Relaxed structures: AgInTe2

Films of AgInTe2 with (11-20) faces were cut to different thicknesses. Each has the bulk's composition, and bare surfaces. Indices refer to the conventional cell of the ordered crystal (R3m). The in-plane lattice was held at the bulk's, and all atoms relaxed.

The (11-20) surface of AgInTe2 (R3m), 4.7 Å film, relaxed in PBE (VASP):
8
Lattice="7.9559 -0.0003 0 -2.7318 7.599 0 0 0 15.331" pbc="T T F"
Te 4.096 2.517 6.04
Te -1.195 6.631 6.56
In 6.132 3.953 7.177
Ag 4.087 0.196 7.467
Ag 2.721 3.996 7.864
In 7.498 0.154 8.154
Te 0.171 2.831 8.771
Te 2.73 6.317 9.291

The (11-20) surface of AgInTe2 (R3m), 7.0 Å film, relaxed in PBE (VASP):
12
Lattice="7.9559 -0.0003 0 -2.7318 7.599 0 0 0 17.662" pbc="T T F"
Te 3.938 2.757 6.168
Te -1.35 6.734 6.46
In 6.188 4.023 7.016
Ag 3.865 0.243 7.204
Te 0.195 2.842 8.831
Ag 3.365 3.376 8.831
Te 2.648 6.278 8.831
In 5.14 7.482 8.831
Ag 3.865 0.243 10.458
In 6.188 4.023 10.646
Te -1.35 6.734 11.202
Te 3.938 2.757 11.494

The (11-20) surface of AgInTe2 (R3m), 9.3 Å film, relaxed in PBE (VASP):
16
Lattice="7.9559 -0.0003 0 -2.7318 7.599 0 0 0 19.9931" pbc="T T F"
Te 3.938 2.675 5.991
Te -1.35 6.669 6.55
Ag 3.866 0.265 7.245
In 6.032 3.965 7.153
Ag 3.119 3.716 8.446
Te 0.16 2.898 8.83
In 5.137 7.56 8.791
Te 2.607 6.447 9.043
Te 3.973 2.648 10.95
In 6.503 3.76 11.202
Te -1.206 6.697 11.163
Ag 1.754 7.515 11.547
Ag 2.5 4.064 12.748
In 7.398 0.165 12.841
Te 0.016 2.87 13.443
Te 2.572 6.475 14.003
